Orthorhombic SrVF6 from first principles

The starting structure is that of BaZrF6 (Cmme), with Zr replaced by V, and Ba replaced by Sr.

VASP relaxed the atoms and the lattice in PBE+U, with PBE PAW potentials (F, V_pv, Sr_sv), a 520 eV cutoff, Gaussian smearing of 0.05 eV, U = 3.25 eV on V d and 4×4×4 k-points along the computed cell's own vectors. r2SCAN was run once at that geometry, with no U, from the same starting spins. The spins are collinear and spin–orbit coupling is left out, so no moment has an orbital part. An atom's moment is the part within a sphere round it, so the atoms' moments needn't add up to the cell's. In a test, such moments on V to Ni lay typically 0.2 to 0.4 μB from measured ordered moments. In a test, a search of spin orders like the one below ended with antiparallel spins for three in four known antiferromagnets, and with parallel ones for seven in eight ferromagnets.

Computing times, on virtual CPUs of a shared Intel Xeon server
Method | k-points | Work | Runs | Total CPU time
PBE+U (VASP) | 4×4×4 | 1 cell of 16 atoms, relaxed | 4 | 49 min
r2SCAN (VASP) | 4×4×4 | 1 cell of 16 atoms, fixed geometry | 1 | 39 min
A total includes any relaxation, mostly from another method's geometry, and further runs for band edges, spin states, other properties or references, whose cells and meshes can differ.

A machine-learned potential finds that the relaxed structure, once disturbed, distorts and gains about 92 meV per atom or more. The PBE+U formation energy is against the pure elements, each relaxed by the same method but with no U on V. It includes the fitted corrections of Wang et al. (2021) that the Materials Project uses: −0.462 eV for each F and −1.700 eV for each V. In a test on known compounds, such values lay typically 0.05 eV per atom from measured enthalpies, and over 0.18 in one case of ten. It doesn't show whether the crystal is stable against other compounds.

The crystal is orthorhombic (Cmme). Its 16-atom cell in extended XYZ format, in Å:
16
Lattice="3.6858 -5.3541 0 3.6858 5.3541 0 0 0 5.2582" pbc="T T T"
F 2.274 1.319 1.314
F 1.412 -1.319 1.314
F 2.274 -1.319 3.944
F 1.412 1.319 3.944
F 3.686 -0.79 0.788
F 3.686 -4.564 0.788
F 3.686 0.79 4.47
F 3.686 4.564 4.47
F 5.959 -1.319 1.314
F 5.098 1.319 1.314
F 5.959 1.319 3.944
F 5.098 -1.319 3.944
V 5.529 0 0
V 1.843 0 0
Sr 3.686 2.677 2.877
Sr 3.686 -2.677 2.381

Spin moments in μB, in the same order of atoms:
PBE+U: 0.00 0.00 0.00 0.00 −0.03 −0.03 −0.03 −0.03 0.00 0.00 0.00 0.00 1.01 1.01 0.00 0.00
r2SCAN: 0.00 0.00 0.00 0.00 −0.03 −0.03 −0.03 −0.03 0.00 0.00 0.00 0.00 1.00 1.00 0.00 0.00

Property | Method and value
Net spin moment of the 16-atom cell | PBE+U gives 2.00 μB, r2SCAN gives 1.99 μB
Formation energy | PBE+U gives −3.397 eV/atom
Volume | PBE+U gives 12.97 Å³ per atom

In PBE+U the state given has parallel spins, and a gap at the computed k-points. Its spins started with sizes of 3 μB on V. The crystal was first relaxed from a start with parallel spins, and one other pattern of signs was then tried at that geometry. The first state is the one given. The other had antiparallel spins that cancel, and lay within 1 meV per atom of V of it, above or below. So small a difference leaves the true order open. The relaxation kept the symmetry of the atoms and their starting spins. Any distortions of under 0.02 Å were then averaged out.